Relaxed structures: Ti2Si3C5

In Ti2Si3C5, one Ti atom in 10 was replaced by Hf or Ta. All runs used one cell of 50 atoms, in which the atoms and the lattice relaxed.

Ti2Si3C5 (I-4m2), relaxed in r2SCAN+D3(BJ):
{"group": "I-4m2", "cell": {"a": 3.145, "c": 22.839}, "sites": [["C", "2c", 0, 0.5, 0.25], ["C", "4f", 0, 0.5, 0.0466], ["C", "4f", 0, 0.5, 0.64], ["Si", "2b", 0, 0, 0.5], ["Si", "4e", 0, 0, 0.0941], ["Ti", "4e", 0, 0, 0.304]]}

Hf substituting for Ti in Ti2Si3C5 (I-4m2), 1 in 10, relaxed in r2SCAN:
50
Lattice="-3.1629 6.3281 0 -6.3258 -3.164 0 -4.7443 1.582 11.4995" pbc="T T T"
C -6.328 -0.053 0
C 0 0 -0.001
C -3.161 3.217 0
Ti -6.315 1.53 1.232
Ti -3.174 1.634 1.232
Hf -6.326 4.746 1.222
Ti -6.368 -1.603 1.256
Ti -3.121 4.767 1.256
C -7.941 -1.585 2.543
C -7.874 1.585 2.543
C -4.744 1.582 2.531
C -7.976 4.745 2.565
C -4.675 4.747 2.565
Si -7.907 0 3.597
Si -4.759 0.002 3.599
Si -7.916 3.164 3.604
Si -4.729 3.162 3.599
Si -4.736 6.328 3.604
C -9.485 -0.001 4.694
C -6.33 0.002 4.694
C -9.489 3.164 4.7
C -6.324 3.166 4.683
C -6.328 6.326 4.683
Si -9.491 1.582 5.759
Si -6.327 1.584 5.754
Si -3.161 1.58 5.754
Si -9.487 4.746 5.759
Si -6.326 4.746 5.754
C -7.908 -1.585 6.822
C -7.907 1.585 6.822
C -4.744 1.582 6.822
C -7.906 4.749 6.824
C -4.745 4.744 6.824
Si -7.907 0 7.911
Si -11.072 3.163 7.91
Si -7.905 3.165 7.91
Si -4.742 3.164 7.914
Si -7.909 6.328 7.914
C -9.483 -0.002 8.965
C -6.331 0.002 8.965
C -9.489 3.164 8.952
C -6.324 3.174 8.963
C -6.328 6.318 8.963
Ti -9.503 1.59 10.234
Ti -6.317 1.597 10.239
Ti -12.661 4.731 10.239
Ti -9.474 4.738 10.234
Ti -6.326 4.746 10.261
C -7.913 1.686 11.436
C -11.065 4.642 11.436

Ta substituting for Ti in Ti2Si3C5 (I-4m2), 1 in 10, spin-polarized, relaxed in r2SCAN:
50
Lattice="-3.1657 6.3292 0 -6.3313 -3.1646 0 -4.7485 1.5823 11.442" pbc="T T T"
C -3.167 0.02 0.006
C -6.331 3.145 0.006
Ti -6.355 -1.587 1.216
Ti -6.329 1.553 1.236
Ti -3.168 1.612 1.236
Ta -6.331 4.747 1.218
Ti -3.142 4.752 1.216
C -7.92 -1.581 2.517
C -7.909 1.581 2.517
C -4.749 1.582 2.519
C -7.921 4.747 2.521
C -4.742 4.747 2.521
Si -7.914 0 3.565
Si -4.752 0.012 3.575
Si -7.916 3.151 3.573
Si -4.745 3.153 3.575
Si -4.747 6.343 3.573
C -9.496 0.001 4.657
C -6.332 -0.001 4.657
C -9.497 3.165 4.656
C -6.331 3.165 4.656
C -6.331 6.328 4.656
Si -9.498 1.582 5.726
Si -6.332 1.582 5.725
Si -3.165 1.583 5.725
Si -9.496 4.748 5.726
Si -6.331 4.747 5.726
C -7.914 -1.582 6.787
C -7.915 1.582 6.787
C -4.749 1.582 6.787
C -7.914 4.746 6.789
C -4.748 4.748 6.789
Si -7.914 0 7.878
Si -11.081 3.166 7.879
Si -7.914 3.163 7.879
Si -4.749 3.165 7.879
Si -7.914 6.329 7.879
C -9.497 -0.001 8.925
C -6.331 0.001 8.925
C -9.497 3.165 8.925
C -6.331 3.164 8.924
C -6.332 6.33 8.924
Ti -9.505 1.582 10.202
Ti -6.325 1.587 10.2
Ti -12.669 4.742 10.2
Ti -9.489 4.747 10.202
Ti -6.331 4.747 10.207
C -11.08 1.571 11.436
C -4.749 1.582 11.433
C -7.914 4.759 11.436

Ta substituting for Ti in Ti2Si3C5 (I-4m2), 1 in 10, spin-polarized, relaxed in PBEsol:
50
Lattice="-3.1565 6.3105 0 -6.3126 -3.1551 0 -4.7346 1.5777 11.4177" pbc="T T T"
C -3.157 0.026 0.002
C -6.312 3.129 0.002
Ti -6.337 -1.583 1.208
Ti -6.31 1.546 1.226
Ti -3.159 1.609 1.226
Ta -6.313 4.733 1.208
Ti -3.132 4.739 1.208
C -7.897 -1.576 2.501
C -7.885 1.577 2.501
C -4.735 1.578 2.502
C -7.899 4.733 2.507
C -4.726 4.733 2.507
Si -7.891 0 3.551
Si -4.738 0.012 3.562
Si -7.893 3.142 3.559
Si -4.731 3.144 3.562
Si -4.733 6.324 3.559
C -9.468 0.002 4.644
C -6.314 -0.001 4.644
C -9.469 3.155 4.644
C -6.313 3.156 4.643
C -6.313 6.31 4.643
Si -9.47 1.577 5.714
Si -6.313 1.577 5.713
Si -3.156 1.578 5.713
Si -9.469 4.734 5.714
Si -6.313 4.733 5.714
C -7.891 -1.577 6.776
C -7.891 1.578 6.776
C -4.735 1.578 6.776
C -7.891 4.732 6.778
C -4.734 4.734 6.778
Si -7.891 0 7.868
Si -11.048 3.157 7.869
Si -7.89 3.154 7.869
Si -4.735 3.156 7.869
Si -7.891 6.31 7.869
C -9.469 -0.001 8.917
C -6.313 0.001 8.917
C -9.469 3.155 8.917
C -6.312 3.155 8.916
C -6.313 6.311 8.916
Ti -9.477 1.578 10.186
Ti -6.306 1.583 10.184
Ti -12.632 4.728 10.184
Ti -9.461 4.733 10.186
Ti -6.313 4.733 10.193
C -11.047 1.564 11.412
C -4.735 1.578 11.409
C -7.891 4.747 11.412

Ta substituting for Ti in Ti2Si3C5 (I-4m2), 1 in 10, spin-polarized, relaxed in r2SCAN+D3(BJ):
50
Lattice="-3.1543 6.3062 0 -6.3084 -3.153 0 -4.7313 1.5766 11.4045" pbc="T T T"
C -3.155 0.022 0.005
C -6.308 3.132 0.005
Ti -6.333 -1.582 1.213
Ti -6.306 1.546 1.232
Ti -3.157 1.607 1.232
Ta -6.309 4.73 1.214
Ti -3.13 4.735 1.213
C -7.892 -1.575 2.51
C -7.88 1.576 2.51
C -4.731 1.577 2.512
C -7.893 4.73 2.515
C -4.724 4.73 2.515
Si -7.886 0 3.554
Si -4.735 0.012 3.565
Si -7.888 3.14 3.562
Si -4.728 3.142 3.565
Si -4.729 6.319 3.562
C -9.461 0.001 4.642
C -6.31 -0.001 4.642
C -9.463 3.153 4.641
C -6.308 3.154 4.641
C -6.309 6.305 4.641
Si -9.463 1.576 5.707
Si -6.309 1.576 5.707
Si -3.154 1.577 5.707
Si -9.462 4.73 5.707
Si -6.309 4.73 5.707
C -7.885 -1.576 6.765
C -7.886 1.576 6.765
C -4.731 1.577 6.765
C -7.886 4.729 6.766
C -4.731 4.731 6.766
Si -7.886 0 7.851
Si -11.04 3.155 7.852
Si -7.885 3.151 7.852
Si -4.732 3.153 7.853
Si -7.885 6.306 7.853
C -9.463 -0.001 8.895
C -6.308 0.001 8.895
C -9.463 3.153 8.895
C -6.308 3.153 8.893
C -6.309 6.307 8.893
Ti -9.471 1.577 10.167
Ti -6.302 1.582 10.165
Ti -12.623 4.725 10.165
Ti -9.455 4.73 10.167
Ti -6.309 4.73 10.173
C -11.04 1.564 11.399
C -4.731 1.577 11.396
C -7.885 4.742 11.399
